Relaxed structures from a DFT study of interstitial C in As2Te3 (C2/m)

They can include metastable forms and reference structures, such as a clean host or a free molecule. Learned potentials proposed many of the starting structures, and made any amorphous part.

A periodic cell (40 As, 1 C and 60 Te atoms, charge +3, atomic moments summing to 0.6 μB), relaxed in r2SCAN+rVV10:
101
Lattice="-14.6132 0 -0.0479 -6.4507 10.0542 -9.9761 -6.4507 -10.0542 -9.9761" pbc="T T T"
Te -14.801 0.005 -19.629
As -17.345 -0.012 -18.533
Te -12.593 -2.003 -17.083
Te -19.935 -0.011 -17.098
Te -12.66 2.005 -17.109
Te -23.725 0.073 -16.663
Te -16.412 -2.016 -16.627
Te -16.424 1.993 -16.603
As -18.84 -2.015 -15.575
As -11.56 0.026 -15.589
As -18.868 2.002 -15.6
As -11.599 4.004 -15.588
As -11.513 -3.981 -15.536
As -22.429 -1.995 -14.411
As -22.344 2.042 -14.353
As -15.106 3.975 -14.41
As -15.099 -4.032 -14.348
As -15.071 -0.044 -14.347
Te -17.543 -4.026 -13.361
Te -10.214 2.072 -13.403
Te -17.532 4.027 -13.351
Te -10.243 -6.03 -13.328
Te -10.25 -1.969 -13.344
Te -17.51 -0.011 -13.323
Te -10.208 6.021 -13.321
Te -13.998 -6.05 -12.854
Te -21.361 -3.997 -12.879
Te -21.331 0.03 -12.904
Te -14.007 1.999 -12.868
Te -13.989 6.007 -12.941
Te -14.044 -2.039 -12.782
Te -21.287 4.022 -12.809
As -16.669 -6.184 -11.509
As -9.37 -4.006 -11.431
As -16.663 -1.956 -11.373
As -9.332 0.005 -11.357
As -16.582 2.049 -11.42
As -16.572 6.01 -11.441
As -9.341 8.003 -11.363
As -9.299 -7.996 -11.301
As -9.325 4.003 -11.346
Te -19.29 -6.435 -10.725
Te -19.298 -1.794 -10.424
Te -11.859 -8.05 -10.294
Te -11.911 -4.017 -10.285
Te -11.87 0.012 -10.299
Te -19.139 2.077 -10.315
Te -11.856 4.018 -10.297
Te -19.104 6.051 -10.333
Te -11.863 8.041 -10.299
Te -15.663 -8.086 -9.711
Te -8.361 -6.013 -9.683
Te -8.38 -1.998 -9.69
Te -15.658 0.034 -9.684
Te -15.614 4.036 -9.693
Te -8.355 6.047 -9.656
Te -15.594 8.013 -9.677
Te -8.346 2.012 -9.644
Te -15.861 -4.008 -9.41
As -19.231 -4.058 -9.037
As -18.232 -8.178 -8.727
As -10.947 -6.024 -8.568
As -10.93 -1.998 -8.589
As -18.194 0.187 -8.581
As -10.9 2.037 -8.553
As -18.152 4.093 -8.594
As -10.898 6.04 -8.557
As -18.132 8.031 -8.576
C -17.551 -3.966 -7.984
Te -13.483 -6.045 -7.142
Te -13.499 -1.994 -7.149
Te -13.476 2.031 -7.121
Te -6.144 4.086 -7.108
Te -13.471 6.031 -7.096
Te -6.346 -3.949 -6.958
Te -6.144 0.063 -6.993
Te -17.37 -5.858 -6.855
Te -17.284 -2.145 -6.766
Te -10.005 -4.033 -6.656
Te -17.242 2.027 -6.67
Te -9.953 4.027 -6.651
Te -9.972 0.007 -6.636
Te -17.226 6.039 -6.624
As -12.426 -0.002 -5.651
As -12.434 -4.013 -5.63
As -5.077 2.118 -5.573
As -12.378 4.047 -5.586
As -4.974 -1.809 -5.373
As -8.64 -2.027 -4.439
As -15.927 -0.065 -4.443
As -8.544 1.986 -4.427
As -15.977 4.046 -4.426
As -15.897 -4.055 -4.346
Te -3.79 -0.019 -3.461
Te -11.066 -2.026 -3.388
Te -10.991 2.002 -3.381
Te -14.876 1.942 -2.983
Te -14.859 -2.035 -2.895
Te -7.519 -0.047 -2.91
As -10.085 -0.098 -1.445
Te -12.668 -0.112 -0.381

A periodic cell (20 As, 1 C and 30 Te atoms, charge +3, atomic moments summing to 0.6 μB), relaxed in r2SCAN+rVV10:
51
Lattice="-0.8559 0 9.9521 7.3066 -10.0542 0.0239 7.3066 10.0542 0.0239" pbc="T T T"
Te 5.297 1.961 0.302
Te 5.459 -5.94 0.408
Te 5.452 -2.032 0.423
Te 12.758 0.071 0.394
Te 5.258 6.021 0.544
As 9.676 -4.145 1.069
As 2.746 1.766 1.297
As 2.886 -2.092 1.416
As 10.251 0.254 1.496
As 10.214 4.123 1.462
C 11.207 -3.92 2.316
Te 7.532 4.02 2.7
Te 7.467 8.011 2.657
Te 7.512 -7.936 2.897
Te 7.647 -0.028 2.929
Te 7.718 -3.951 3.024
Te 3.589 0.074 3.343
Te 3.966 4.185 3.334
Te 3.62 -4.004 3.428
Te 11.403 -2.054 3.501
Te 11.027 2.058 3.457
As 1.087 -0.006 4.19
As 8.417 6.039 4.225
As 8.524 2.068 4.297
As 8.803 -5.958 4.421
As 8.872 -1.964 4.487
As 12.538 -0.144 5.731
As 5.445 -5.976 5.805
As 5.423 -2.008 5.769
As 5.458 2.017 5.779
As 5.107 5.979 5.756
Te 2.92 -2.006 6.525
Te 2.909 1.948 6.471
Te 9.931 -4.013 6.629
Te 10.246 4.04 6.631
Te 10.103 0.019 6.673
Te 6.446 -8.025 7.249
Te 6.225 7.967 7.194
Te 6.38 -3.98 7.32
Te 6.36 -0.026 7.324
Te 6.22 4.029 7.314
As 3.349 3.741 8.437
As 3.667 -4.019 8.526
As 3.7 -0.156 8.607
As 11.063 2.155 8.638
As 10.876 -1.852 8.693
Te 8.013 -6.424 9.246
Te 1.079 -0.158 9.554
Te 8.473 2.072 9.649
Te 8.431 6.024 9.619
Te 8.319 -1.881 9.705

A periodic cell (40 As, 1 C and 60 Te atoms, charge +3, atomic moments summing to 0.6 μB), relaxed in r2SCAN+rVV10:
101
Lattice="-14.6132 0 -0.0479 -6.4507 10.0542 -9.9761 -6.4507 -10.0542 -9.9761" pbc="T T T"
Te -14.811 0.002 -19.635
As -17.363 -0.015 -18.551
Te -12.618 -2.009 -17.091
Te -19.954 -0.011 -17.117
Te -12.684 2.008 -17.111
Te -23.76 0.078 -16.691
Te -16.438 -2.02 -16.631
Te -16.447 1.988 -16.61
As -18.872 -2.016 -15.594
As -11.584 0.022 -15.597
As -18.892 1.995 -15.611
As -11.603 3.999 -15.592
As -11.534 -3.98 -15.545
As -15.131 -4.04 -14.351
As -22.45 -1.997 -14.419
As -15.107 -0.045 -14.356
As -22.35 2.036 -14.359
As -15.125 3.972 -14.414
Te -17.577 -4.028 -13.377
Te -10.272 -1.972 -13.359
Te -10.225 2.068 -13.421
Te -17.549 4.018 -13.357
Te -10.257 -6.028 -13.336
Te -17.541 -0.016 -13.33
Te -10.227 6.018 -13.326
Te -21.38 -3.995 -12.889
Te -21.35 0.022 -12.904
Te -14.032 1.995 -12.875
Te -14.008 6.008 -12.942
Te -14.034 -6.053 -12.844
Te -14.08 -2.047 -12.79
Te -21.3 4.02 -12.825
As -16.726 -6.196 -11.531
As -9.392 -4.003 -11.434
As -16.683 -1.966 -11.369
As -9.351 0.005 -11.365
As -16.6 2.039 -11.428
As -9.336 4.004 -11.353
As -16.594 5.995 -11.447
As -9.351 8.001 -11.369
As -9.306 -7.997 -11.312
Te -19.352 -6.457 -10.76
Te -19.323 -1.816 -10.404
Te -11.874 -8.054 -10.315
Te -11.931 -4.018 -10.296
Te -11.89 0.009 -10.31
Te -19.158 2.067 -10.32
Te -11.877 4.018 -10.315
Te -19.131 6.033 -10.346
Te -11.879 8.039 -10.313
Te -15.704 -8.091 -9.738
Te -8.378 -6.008 -9.693
Te -8.4 -1.995 -9.694
Te -15.675 0.028 -9.687
Te -8.365 2.004 -9.651
Te -15.629 4.029 -9.697
Te -8.368 6.039 -9.663
Te -15.622 8.009 -9.686
Te -15.867 -4.015 -9.416
As -19.209 -4.071 -9.025
As -18.277 -8.19 -8.756
As -10.965 -6.028 -8.587
As -10.946 -1.994 -8.599
As -18.215 0.181 -8.579
As -10.923 2.037 -8.57
As -18.168 4.083 -8.599
As -10.919 6.035 -8.572
As -18.17 8.026 -8.599
C -17.536 -3.964 -7.966
Te -13.5 -6.052 -7.161
Te -13.52 -2.004 -7.169
Te -13.495 2.026 -7.142
Te -6.16 4.081 -7.116
Te -13.491 6.029 -7.121
Te -6.339 -3.948 -6.975
Te -6.16 0.053 -6.996
Te -17.373 -5.87 -6.855
Te -10.023 -4.038 -6.673
Te -17.277 -2.137 -6.744
Te -10.003 0.005 -6.653
Te -17.26 2.029 -6.672
Te -9.975 4.022 -6.667
Te -17.249 6.044 -6.637
As -12.457 -0.011 -5.67
As -12.452 -4.019 -5.645
As -5.092 2.114 -5.579
As -12.396 4.044 -5.605
As -4.984 -1.819 -5.383
As -15.949 -0.063 -4.456
As -15.921 -4.056 -4.361
As -8.665 -2.039 -4.448
As -8.553 1.987 -4.425
As -15.997 4.055 -4.441
Te -3.806 -0.019 -3.46
Te -11.092 -2.04 -3.404
Te -11.014 1.993 -3.408
Te -14.887 1.95 -3.002
Te -14.877 -2.037 -2.915
Te -7.55 -0.053 -2.907
As -10.118 -0.114 -1.457
Te -12.707 -0.124 -0.405

A periodic cell (20 As, 1 C and 30 Te atoms, charge +4), relaxed in HSE06:
51
Lattice="-0.8559 0 9.9521 7.3066 -10.0542 0.0239 7.3066 10.0542 0.0239" pbc="T T T"
Te 5.204 -2.025 0.288
Te 5.605 2.036 0.444
Te 5.373 6.094 0.36
Te 5.3 -6.087 0.494
Te 12.649 0.028 0.484
As 10.156 -3.834 1.377
As 3.029 1.825 1.35
As 2.776 -2.212 1.497
As 10.067 3.877 1.473
As 10.135 0.028 1.575
Te 7.545 -8.045 2.644
Te 7.338 3.927 2.696
Te 7.367 8.032 2.654
Te 7.445 -0.084 2.768
Te 7.544 -4.113 2.859
Te 3.569 -0.105 3.344
Te 3.764 3.975 3.448
Te 3.412 -3.994 3.482
Te 10.934 -2.005 3.503
Te 10.804 2.031 3.486
As 1.095 -0.026 4.125
As 8.206 6.025 4.181
As 8.526 -6.166 4.257
As 8.464 -2.051 4.292
As 8.314 1.965 4.252
As 4.929 2.501 5.288
As 5.193 6.264 5.739
As 5.371 -6.096 5.895
As 5.326 -2.279 5.915
As 12.677 0.036 5.884
Te 2.68 1.992 6.595
Te 10.158 3.994 6.635
Te 10.033 -3.955 6.69
Te 10.188 0.025 6.683
Te 2.875 -1.976 6.837
Te 6.199 4.144 6.916
Te 6.414 -0.18 7.076
Te 6.296 -8.069 7.41
Te 6.244 8.093 7.369
Te 6.309 -4.18 7.47
As 4.279 0.668 8.231
As 3.506 4.342 8.538
As 3.492 -4.316 8.65
As 10.906 -1.854 8.675
C 3.252 -0.915 8.726
As 10.892 1.947 8.669
Te 1.357 -0.087 9.436
Te 8.293 5.887 9.637
Te 8.429 -5.972 9.723
Te 8.353 -1.96 9.709
Te 8.362 1.928 9.709

A periodic cell (20 As, 1 C and 30 Te atoms, charge +3, net moment 1 μB), relaxed in HSE06:
51
Lattice="-0.8559 0 9.9521 7.3066 -10.0542 0.0239 7.3066 10.0542 0.0239" pbc="T T T"
Te 5.337 -2.073 0.347
Te 5.59 2.024 0.404
Te 5.21 6.088 0.398
Te 5.359 -6.146 0.516
Te 12.622 0.002 0.516
As 9.848 -3.823 1.392
As 3.088 1.695 1.357
As 2.856 -2.282 1.466
As 10.126 3.881 1.481
As 10.118 0.069 1.596
Te 7.296 -3.862 2.633
Te 7.433 7.994 2.633
Te 7.373 0.073 2.745
Te 7.368 3.993 2.683
Te 7.559 -8.198 2.754
Te 3.675 -0.102 3.328
Te 3.77 4.002 3.411
Te 3.482 -3.99 3.49
Te 10.766 -1.994 3.483
Te 10.795 2.026 3.495
As 8.252 -1.985 4.188
As 1.189 -0.126 4.174
As 8.259 6.022 4.192
As 8.586 -6.324 4.311
As 8.289 2.042 4.269
As 4.748 2.468 5.281
As 5.182 6.237 5.772
As 5.485 -6.098 5.931
As 12.738 -0.016 5.914
As 5.487 -2.25 6.005
Te 2.306 2.226 6.307
Te 10.234 0.026 6.641
Te 10.273 4.008 6.638
Te 10.009 -3.897 6.692
Te 3.013 -1.967 6.869
Te 6.104 4.076 6.899
Te 6.546 -0.196 7.217
Te 6.358 -8.109 7.443
Te 6.257 8.043 7.423
Te 6.428 -4.204 7.549
As 4.259 0.718 8.124
As 10.893 1.902 8.646
As 3.379 4.378 8.56
As 3.63 -4.32 8.701
As 10.847 -1.908 8.704
C 3.398 -0.915 8.752
Te 1.469 -0.136 9.414
Te 8.399 5.895 9.622
Te 8.305 -5.968 9.736
Te 8.26 -1.899 9.659
Te 8.384 1.982 9.674

A periodic cell (20 As, 1 C and 30 Te atoms, charge +2), relaxed in HSE06:
51
Lattice="-0.8559 0 9.9521 7.3066 -10.0542 0.0239 7.3066 10.0542 0.0239" pbc="T T T"
Te 5.412 -2.036 0.33
Te 12.697 -0.033 0.308
Te 5.43 -6.093 0.369
Te 5.361 2.007 0.351
Te 5.389 6.075 0.379
As 2.867 2.07 1.274
As 2.881 -2.105 1.375
As 10.18 0.016 1.414
As 10.202 -3.939 1.534
As 10.239 3.998 1.491
Te 7.376 -7.955 2.74
Te 7.608 0.002 2.731
Te 7.533 -3.974 2.763
Te 7.566 4.05 2.774
Te 7.565 8.064 2.81
Te 3.674 4.001 3.321
Te 3.706 -3.998 3.361
Te 10.987 -2.06 3.405
Te 4.019 0.005 3.425
Te 11.001 1.991 3.479
As 8.51 -6.028 4.205
As 8.519 2.025 4.249
As 8.529 -1.986 4.274
As 8.568 6.033 4.282
As 0.613 0.108 4.438
C 2.49 0.495 4.632
As 5.363 1.986 5.58
As 5.141 -6.09 5.707
As 5.179 -2.045 5.74
As 5.089 6.01 5.684
As 12.375 -0.01 5.783
Te 2.747 1.825 6.213
Te 9.976 -4.091 6.681
Te 2.752 -2.085 6.708
Te 9.941 -0.031 6.686
Te 10.011 4.023 6.661
Te 6.243 0.012 7.109
Te 6.149 4.006 7.137
Te 6.133 8.003 7.146
Te 6.171 -8.076 7.172
Te 6.19 -4.093 7.169
As 3.578 -4.104 8.505
As 10.803 -1.931 8.548
As 3.596 -0.138 8.646
As 10.906 2.007 8.684
As 3.603 4.197 8.688
Te 8.373 -6.04 9.648
Te 1.098 -0.062 9.603
Te 8.359 -1.986 9.717
Te 8.386 2.018 9.738
Te 8.423 5.966 9.7

A periodic cell (20 As, 1 C and 30 Te atoms, charge +1, net moment 1 μB), relaxed in HSE06:
51
Lattice="-0.8559 0 9.9521 7.3066 -10.0542 0.0239 7.3066 10.0542 0.0239" pbc="T T T"
Te 5.469 -2.048 0.205
Te 5.425 -6.082 0.338
Te 12.691 -0.022 0.362
Te 5.323 1.996 0.357
Te 5.403 6.07 0.36
As 2.999 -2.16 1.307
As 10.197 0.056 1.415
As 10.239 3.966 1.404
As 10.189 -3.872 1.455
As 2.881 2.063 1.453
Te 7.573 -3.899 2.749
Te 7.527 0.028 2.723
Te 7.564 4.047 2.766
Te 7.895 8.113 2.932
Te 7.453 -7.788 3.013
Te 3.83 -4.12 3.334
Te 3.829 -0.19 3.313
Te 10.992 -1.973 3.378
Te 10.961 1.977 3.423
Te 3.739 4.079 3.357
C 1.883 -0.589 3.85
As 8.536 -1.912 4.246
As 8.491 2.019 4.221
As 8.604 -5.8 4.305
As 8.725 5.898 4.291
As 0.851 0.562 4.936
As 5.006 1.933 5.502
As 5.12 -2.01 5.667
As 5.142 6.012 5.725
As 5.186 -6.058 5.758
As 12.557 -0.006 5.857
Te 2.518 1.98 6.483
Te 2.703 -2.089 6.64
Te 10.023 -4.016 6.673
Te 10.082 -0.018 6.662
Te 10.04 3.964 6.653
Te 6.125 0.058 7.027
Te 6.097 3.894 7.035
Te 6.185 -4.035 7.161
Te 6.21 7.987 7.246
Te 6.185 -8.011 7.323
As 3.58 -4.048 8.481
As 10.861 -1.928 8.555
As 3.547 -0.085 8.617
As 10.879 2.009 8.629
As 3.572 4.157 8.704
Te 8.382 -1.978 9.646
Te 8.38 -6.024 9.749
Te 1.091 -0.075 9.715
Te 8.365 2.011 9.664
Te 8.412 5.961 9.65

A periodic cell (20 As, 1 C and 30 Te atoms), relaxed in HSE06:
51
Lattice="-0.8559 0 9.9521 7.3066 -10.0542 0.0239 7.3066 10.0542 0.0239" pbc="T T T"
Te 12.743 0.058 0.32
Te 5.424 5.982 0.304
Te 5.24 -5.947 0.394
Te 5.109 -2.007 0.425
Te 5.232 1.936 0.402
As 10.183 -4.199 1.282
As 10.193 0.172 1.269
As 2.677 2.082 1.33
As 9.993 3.942 1.354
As 2.714 -2.016 1.459
Te 7.355 -7.957 2.776
Te 7.376 3.94 2.798
Te 7.606 -3.858 2.959
Te 11.183 -2.012 3.049
Te 7.618 -0.161 2.955
Te 7.232 8.042 3.154
Te 3.497 -3.995 3.298
Te 3.474 -0.01 3.302
Te 10.924 2.031 3.336
Te 3.603 4.007 3.321
As 8.464 -5.987 4.231
As 8.485 1.961 4.237
As 1.116 0.232 4.336
As 8.463 5.794 4.385
As 8.937 -2.004 4.496
C 12.746 -2.015 4.484
As 12.884 -0.341 5.614
As 5.58 6.365 5.589
As 5.247 -2.002 5.811
As 5.413 -5.931 5.89
As 5.437 1.924 5.905
Te 10.401 -3.983 6.387
Te 10.4 -0.039 6.382
Te 2.743 -2 6.55
Te 2.907 1.998 6.485
Te 10.19 4.048 6.505
Te 6.211 -3.908 7.379
Te 6.221 -0.109 7.389
Te 6.482 8.038 7.412
Te 6.348 -7.836 7.479
Te 6.35 3.828 7.502
As 10.835 -2.023 8.33
As 3.361 -4.033 8.502
As 3.366 0.022 8.505
As 11.181 2.088 8.68
As 3.853 3.941 8.656
Te 8.446 -2.009 9.493
Te 8.28 -5.991 9.575
Te 0.904 0.08 9.56
Te 8.28 1.973 9.579
Te 8.211 5.962 9.592

A periodic cell (20 As, 1 C and 30 Te atoms, charge +4), relaxed in DD-RSH-CAM:
51
Lattice="-0.8559 0 9.9521 7.3066 -10.0542 0.0239 7.3066 10.0542 0.0239" pbc="T T T"
Te 5.206 -2.034 0.287
Te 5.383 6.086 0.362
Te 5.318 -6.081 0.504
Te 12.664 0.023 0.492
Te 5.613 2.059 0.454
As 10.143 -3.844 1.381
As 3.015 1.848 1.371
As 2.756 -2.196 1.494
As 10.06 3.888 1.481
As 10.128 0.028 1.577
Te 7.537 -8.041 2.639
Te 7.331 3.931 2.687
Te 7.357 8.036 2.652
Te 7.531 -4.103 2.847
Te 7.435 -0.08 2.765
Te 3.576 -0.106 3.356
Te 3.773 3.981 3.446
Te 3.415 -3.994 3.495
Te 10.945 -2.011 3.511
Te 10.808 2.037 3.497
As 1.09 -0.018 4.14
As 8.197 6.03 4.196
As 8.52 -6.158 4.266
As 8.457 -2.051 4.298
As 8.306 1.968 4.265
As 4.936 2.474 5.296
As 5.196 6.253 5.725
As 5.381 -6.094 5.881
As 5.342 -2.277 5.898
As 12.692 0.032 5.87
Te 2.65 1.99 6.59
Te 10.154 3.988 6.623
Te 10.022 -3.957 6.684
Te 10.19 0.027 6.666
Te 2.874 -1.992 6.827
Te 6.194 4.127 6.945
Te 6.439 -0.168 7.068
Te 6.308 -8.069 7.413
Te 6.255 8.084 7.371
Te 6.317 -4.179 7.478
As 4.281 0.668 8.233
As 3.517 4.314 8.529
As 3.506 -4.298 8.643
As 10.916 -1.868 8.669
C 3.252 -0.919 8.722
As 10.907 1.952 8.665
Te 1.355 -0.088 9.44
Te 8.281 5.886 9.623
Te 8.413 -5.977 9.717
Te 8.336 -1.952 9.7
Te 8.355 1.926 9.7

A periodic cell (20 As, 1 C and 30 Te atoms, charge +3, net moment 1 μB), relaxed in DD-RSH-CAM:
51
Lattice="-0.8559 0 9.9521 7.3066 -10.0542 0.0239 7.3066 10.0542 0.0239" pbc="T T T"
Te 5.354 -2.09 0.36
Te 5.605 2.044 0.409
Te 5.217 6.084 0.406
Te 5.372 -6.15 0.521
Te 12.638 0 0.524
As 9.839 -3.827 1.391
As 3.076 1.732 1.373
As 2.838 -2.26 1.467
As 10.118 3.897 1.494
As 10.106 0.074 1.592
Te 7.259 -3.873 2.61
Te 7.423 8.009 2.632
Te 7.558 -8.184 2.741
Te 7.365 0.067 2.745
Te 7.358 3.996 2.673
Te 3.684 -0.098 3.336
Te 3.775 4.013 3.419
Te 3.48 -3.984 3.511
Te 10.762 -2.011 3.488
Te 10.798 2.032 3.515
As 8.231 -2.004 4.192
As 1.185 -0.105 4.192
As 8.242 6.029 4.204
As 8.568 -6.297 4.322
As 8.277 2.042 4.283
As 4.749 2.431 5.283
As 5.19 6.218 5.759
As 5.499 -6.095 5.912
As 12.757 -0.025 5.901
As 5.502 -2.24 5.992
Te 2.282 2.21 6.309
Te 10.238 0.018 6.618
Te 10.275 4 6.624
Te 10.003 -3.899 6.687
Te 3.011 -1.981 6.867
Te 6.099 4.053 6.925
Te 6.572 -0.181 7.213
Te 6.367 -8.11 7.448
Te 6.272 8.03 7.425
Te 6.44 -4.205 7.556
As 4.258 0.717 8.126
As 3.402 4.356 8.549
As 10.905 1.908 8.642
As 3.645 -4.305 8.696
As 10.862 -1.912 8.69
C 3.405 -0.921 8.757
Te 1.47 -0.134 9.419
Te 8.252 -1.888 9.641
Te 8.387 5.895 9.612
Te 8.295 -5.977 9.72
Te 8.371 1.986 9.667

A periodic cell (20 As, 1 C and 30 Te atoms, charge +2), relaxed in DD-RSH-CAM:
51
Lattice="-0.8559 0 9.9521 7.3066 -10.0542 0.0239 7.3066 10.0542 0.0239" pbc="T T T"
Te 5.441 -2.013 0.326
Te 12.71 -0.042 0.299
Te 5.458 -6.093 0.359
Te 5.389 2.011 0.354
Te 5.404 6.075 0.364
As 2.868 2.065 1.296
As 2.884 -2.089 1.385
As 10.189 0.004 1.425
As 10.172 -3.966 1.516
As 10.246 4.008 1.5
Te 7.403 -7.948 2.73
Te 7.553 -3.965 2.791
Te 7.632 0.002 2.79
Te 7.603 4.041 2.81
Te 7.572 8.046 2.809
Te 3.728 3.999 3.333
Te 3.755 -3.988 3.378
Te 11.036 -2.059 3.403
Te 4.048 -0.002 3.479
Te 11.069 1.993 3.48
As 8.553 -6.033 4.228
As 8.585 -1.992 4.329
As 8.585 2.026 4.307
As 8.611 6.034 4.314
As 0.596 0.095 4.439
C 2.47 0.449 4.663
As 5.328 1.992 5.527
As 5.028 6.013 5.636
As 5.062 -6.096 5.656
As 5.142 -2.037 5.712
As 12.306 -0.003 5.724
Te 2.705 1.824 6.214
Te 9.918 -4.095 6.673
Te 2.71 -2.071 6.711
Te 9.879 -0.023 6.685
Te 9.942 4.031 6.678
Te 6.125 -8.072 7.123
Te 6.173 -4.102 7.126
Te 6.22 0.03 7.084
Te 6.131 4.019 7.108
Te 6.095 8.006 7.098
As 3.62 -4.075 8.527
As 10.825 -1.962 8.541
As 3.604 -0.12 8.624
As 10.889 2.004 8.663
As 3.646 4.17 8.684
Te 1.087 -0.051 9.611
Te 8.368 -6.045 9.655
Te 8.352 -1.996 9.727
Te 8.424 5.982 9.717
Te 8.365 2.026 9.751

A periodic cell (20 As, 1 C and 30 Te atoms, charge +1, net moment 1 μB), relaxed in DD-RSH-CAM:
51
Lattice="-0.8559 0 9.9521 7.3066 -10.0542 0.0239 7.3066 10.0542 0.0239" pbc="T T T"
Te 5.497 -2.042 0.195
Te 5.439 -6.083 0.328
Te 12.694 -0.025 0.357
Te 5.349 1.995 0.351
Te 5.43 6.073 0.351
As 3.009 -2.155 1.3
As 10.183 -3.887 1.444
As 10.178 0.039 1.42
As 10.232 3.964 1.406
As 2.878 2.055 1.459
Te 7.609 -3.906 2.789
Te 7.545 0.03 2.755
Te 7.6 4.064 2.804
Te 7.936 8.108 2.943
Te 7.476 -7.772 3.005
Te 3.888 -4.119 3.336
Te 3.869 -0.186 3.346
Te 11.027 -1.958 3.37
Te 10.997 1.981 3.412
Te 3.806 4.088 3.367
C 1.907 -0.586 3.87
As 8.575 -1.91 4.293
As 8.53 2.028 4.264
As 8.787 5.908 4.345
As 8.668 -5.809 4.352
As 0.825 0.555 4.929
As 4.93 1.939 5.46
As 5.072 -2.001 5.626
As 5.129 -6.063 5.704
As 5.089 6.001 5.689
As 12.518 -0.014 5.83
Te 2.458 1.997 6.508
Te 2.657 -2.082 6.641
Te 9.967 -4.012 6.671
Te 10.037 -0.012 6.667
Te 9.983 3.967 6.656
Te 6.093 0.067 6.998
Te 6.074 3.899 7.01
Te 6.151 -4.053 7.123
Te 6.178 7.975 7.228
Te 6.158 -8.006 7.289
As 3.593 -4.053 8.485
As 10.877 -1.943 8.553
As 3.572 -0.079 8.594
As 10.869 1.992 8.621
As 3.604 4.127 8.705
Te 8.367 -1.988 9.653
Te 1.096 -0.062 9.734
Te 8.337 2.016 9.664
Te 8.396 5.978 9.66
Te 8.375 -6.035 9.759

A periodic cell (20 As, 1 C and 30 Te atoms), relaxed in DD-RSH-CAM:
51
Lattice="-0.8559 0 9.9521 7.3066 -10.0542 0.0239 7.3066 10.0542 0.0239" pbc="T T T"
Te 12.724 0.025 0.331
Te 5.407 6.016 0.315
Te 5.267 -5.972 0.392
Te 5.168 -2.005 0.445
Te 5.257 1.961 0.399
As 10.143 -4.169 1.277
As 10.155 0.143 1.268
As 2.734 -2.011 1.433
As 2.7 2.059 1.383
As 10.019 3.969 1.402
Te 7.34 -7.979 2.733
Te 7.361 3.963 2.733
Te 7.577 -3.862 2.948
Te 7.592 -0.151 2.946
Te 11.151 -2.014 3.04
Te 7.202 8.041 3.11
Te 3.478 -4.009 3.341
Te 3.461 0.002 3.346
Te 10.912 2.029 3.347
Te 3.595 4.007 3.333
As 8.434 -5.999 4.221
As 8.448 1.983 4.223
As 1.054 0.204 4.33
As 8.388 5.828 4.361
As 8.913 -2.005 4.53
C 12.72 -2.019 4.461
As 12.882 -0.326 5.613
As 5.575 6.339 5.587
As 5.261 -2.004 5.799
As 5.471 -5.979 5.899
As 5.488 1.973 5.91
Te 10.376 -3.988 6.369
Te 10.378 -0.031 6.366
Te 2.753 -2.001 6.542
Te 2.943 2.023 6.517
Te 10.235 4.02 6.54
Te 6.248 -3.914 7.38
Te 6.252 -0.099 7.385
Te 6.474 8.032 7.422
Te 6.394 -7.899 7.482
Te 6.396 3.886 7.509
As 10.897 -2.018 8.395
As 3.421 -4.042 8.515
As 3.424 0.027 8.518
As 11.098 2.091 8.644
As 3.772 3.941 8.623
Te 8.285 -6.015 9.537
Te 8.429 -2.009 9.494
Te 8.291 1.997 9.543
Te 0.934 0.053 9.57
Te 8.243 5.982 9.601

A periodic cell (20 As and 30 Te atoms), relaxed in HSE06:
50
Lattice="-0.8559 0 9.9521 7.3066 -10.0542 0.0239 7.3066 10.0542 0.0239" pbc="T T T"
Te 5.341 -6.021 0.39
Te 5.358 -2.009 0.402
Te 12.689 -0.005 0.394
Te 5.338 2.002 0.399
Te 5.381 6.039 0.375
As 2.834 1.998 1.417
As 10.147 4.034 1.444
As 10.215 -4.031 1.491
As 2.885 -2.01 1.493
As 10.215 -0.002 1.491
Te 7.474 -8.032 2.774
Te 7.512 -4.003 2.82
Te 7.519 -0.014 2.832
Te 7.488 4.009 2.797
Te 7.47 8.039 2.776
Te 3.633 -4.007 3.407
Te 11.015 -2.015 3.412
Te 3.617 -0.006 3.411
Te 10.97 2.024 3.445
Te 3.645 4.009 3.424
As 1.153 0.007 4.208
As 8.479 6.026 4.245
As 8.496 -6.04 4.26
As 8.567 -2.013 4.306
As 8.52 2.014 4.276
As 5.271 -6.028 5.845
As 5.268 -2.008 5.85
As 5.257 6.018 5.832
As 12.55 0.014 5.853
As 5.292 2.008 5.857
Te 2.794 -2.005 6.648
Te 2.82 1.999 6.622
Te 10.108 4.04 6.647
Te 10.096 -4.023 6.663
Te 10.085 -0.002 6.663
Te 6.269 -8.043 7.3
Te 6.257 -4.013 7.321
Te 6.266 -0.011 7.331
Te 6.278 4.026 7.317
Te 6.24 8.044 7.274
As 3.534 -4.011 8.606
As 10.83 -2.017 8.588
As 3.54 -0.008 8.611
As 10.889 2.013 8.679
As 3.582 4.012 8.653
Te 8.379 -6.037 9.696
Te 8.377 -2.012 9.708
Te 1.05 0.004 9.658
Te 8.376 2.014 9.708
Te 8.355 6.029 9.688

A periodic cell (20 As and 30 Te atoms), relaxed in DD-RSH-CAM:
50
Lattice="-0.8559 0 9.9521 7.3066 -10.0542 0.0239 7.3066 10.0542 0.0239" pbc="T T T"
Te 5.397 -6.041 0.313
Te 5.395 -2.009 0.327
Te 12.659 -0.02 0.325
Te 5.373 2.016 0.332
Te 5.367 6.032 0.315
As 10.179 -4.043 1.444
As 2.885 -1.994 1.399
As 10.132 -0.003 1.394
As 2.847 2.01 1.357
As 10.195 4.043 1.421
Te 7.506 -8.052 2.751
Te 7.544 -4.02 2.808
Te 7.555 -0.002 2.837
Te 7.57 4.032 2.808
Te 7.545 8.026 2.778
Te 3.747 -4.011 3.363
Te 11.046 -2.035 3.385
Te 3.687 0.001 3.37
Te 11.061 2.006 3.413
Te 3.688 4.002 3.357
As 1.222 0.005 4.213
As 8.537 -6.052 4.255
As 8.603 -2.016 4.302
As 8.608 2.02 4.29
As 8.599 6.035 4.282
As 5.078 -6.05 5.656
As 5.16 -2.012 5.699
As 12.364 0.001 5.684
As 5.182 2.005 5.724
As 5.074 6.037 5.666
Te 9.938 -4.043 6.632
Te 2.717 -2.012 6.618
Te 9.931 -0.008 6.625
Te 2.728 1.996 6.591
Te 9.958 4.031 6.637
Te 6.136 -8.055 7.118
Te 6.111 8.037 7.137
Te 6.165 -4.046 7.153
Te 6.205 -0.009 7.199
Te 6.169 4.045 7.168
As 3.556 -4.011 8.53
As 10.818 -2.012 8.558
As 3.59 -0.007 8.559
As 10.887 2.015 8.615
As 3.57 4.025 8.559
Te 8.346 -6.047 9.65
Te 1.063 -0.015 9.61
Te 8.322 -2.017 9.679
Te 8.356 2.023 9.682
Te 8.366 6.028 9.667
